Relaxed structures: HfSnO4

The amount of N in HfSnO4 was varied, by putting it in place of one O atom (next to 2 Hf and 1 Sn) in cells of 24 and 12 atoms. In each cell the atoms and the lattice relaxed.

N substituting for O (next to 2 Hf and 1 Sn) in HfSnO4 (Pmn21), 6.25% N, spin-polarized, relaxed in r2SCAN (VASP):
24
Lattice="4.8063 -3.2174 -0.0149 4.8063 3.2174 -0.0149 -0.0299 0 9.6092" pbc="T T T"
O 1.504 -0.013 0.205
O 6.311 0.013 0.19
Sn 2.427 1.609 1.152
Sn 7.183 1.609 1.174
O 3.378 -0.03 2.092
O 8.184 0.03 2.077
N 5.801 -1.609 2.632
O 5.731 1.609 2.663
Hf 4.76 0.017 3.615
Hf 9.566 -0.017 3.6
O 3.832 -1.609 4.522
O 3.822 1.609 4.537
O 1.443 0.012 5.086
O 6.249 -0.012 5.071
Hf 7.177 -1.609 6.018
Hf 7.176 1.609 5.997
O 8.113 0.009 6.936
O 3.306 -0.009 6.951
O 5.678 1.609 7.435
O 5.699 -1.609 7.46
Sn 4.771 -0.004 8.406
Sn 9.577 0.004 8.391
O 3.864 1.609 9.343
O 3.862 -1.609 9.356

N substituting for O (next to 2 Hf and 1 Sn) in HfSnO4 (Pmn21), 6.25% N, spin-polarized, relaxed in PBEsol (VASP):
24
Lattice="4.8055 -3.2165 -0.0115 4.8055 3.2165 -0.0115 -0.023 0 9.6088" pbc="T T T"
O 1.507 -0.013 0.203
O 6.313 0.013 0.192
Sn 2.419 1.608 1.163
Sn 7.179 1.608 1.182
O 3.381 -0.032 2.1
O 8.187 0.032 2.089
N 5.798 -1.608 2.647
O 5.728 1.608 2.673
Hf 4.766 0.014 3.621
Hf 9.571 -0.014 3.609
O 3.836 -1.608 4.523
O 3.83 1.608 4.541
O 1.449 0.013 5.086
O 6.254 -0.013 5.075
Hf 7.184 -1.608 6.016
Hf 7.179 1.608 5.996
O 3.305 -0.01 6.946
O 8.111 0.01 6.935
O 5.68 1.608 7.43
O 5.704 -1.608 7.456
Sn 4.773 -0.005 8.406
Sn 9.579 0.005 8.395
O 3.87 1.608 9.35
O 3.869 -1.608 9.36

N substituting for O (next to 2 Hf and 1 Sn) in HfSnO4 (Pmn21), 12.5% N, spin-polarized, relaxed in r2SCAN (VASP):
12
Lattice="0 -3.2313 0 -4.8114 0 0.0303 0.0607 0 -9.6292" pbc="T T T"
O -3.21 0 -9.44
Sn -2.339 -1.616 -8.447
O -1.327 0 -7.539
N -3.775 -1.616 -6.931
Hf -0.035 0 -5.959
O -0.967 -1.616 -5.057
O -3.334 0 -4.501
Hf -2.414 -1.616 -3.554
O -1.48 0 -2.633
O -3.914 -1.616 -2.137
Sn -0.003 0 -1.188
O -0.896 -1.616 -0.238

N substituting for O (next to 2 Hf and 1 Sn) in HfSnO4 (Pmn21), 12.5% N, spin-polarized, relaxed in PBEsol (VASP):
12
Lattice="0 -3.2305 0 -4.8084 0 0.0246 0.0492 0 -9.6262" pbc="T T T"
O -3.214 0 -9.446
Sn -2.358 -1.615 -8.439
O -1.331 0 -7.532
N -3.786 -1.615 -6.925
Hf -0.036 0 -5.955
O -0.966 -1.615 -5.057
O -3.332 0 -4.506
Hf -2.414 -1.615 -3.562
O -1.489 0 -2.64
O -3.919 -1.615 -2.151
Sn -0.008 0 -1.189
O -0.895 -1.615 -0.233
